Relaxed structures: CeOS

In a sheet of CeOS, every S atom was replaced by Se or Te. Each began in the structure of CeOS, and the atoms and the in-plane lattice relaxed within its symmetry.

A sheet of CeOS, relaxed in PBEsol (VASP):
9
Lattice="3.842 0 0 -1.921 3.3273 0 0 0 23.8449" pbc="T T F"
S 1.921 1.109 6.465
Ce 0 0 8.048
O 0 2.218 8.632
S 0 0 11.212
Ce 0 2.218 12.777
O 1.921 1.109 13.489
O 0 2.218 15.116
Ce 1.921 1.109 15.86
S 0 0 17.389

A sheet of CeOTe, relaxed in PBEsol (VASP):
9
Lattice="3.8843 0 0 -1.9421 3.3639 0 0 0 24.4491" pbc="T T F"
Te 1.942 1.121 5.755
Ce 0 0 7.963
O 0 2.243 8.384
Te 0 0 11.288
Ce 0 2.243 13.437
O 1.942 1.121 14.07
O 0 2.243 15.772
Ce 1.942 1.121 16.466
Te 0 0 18.561
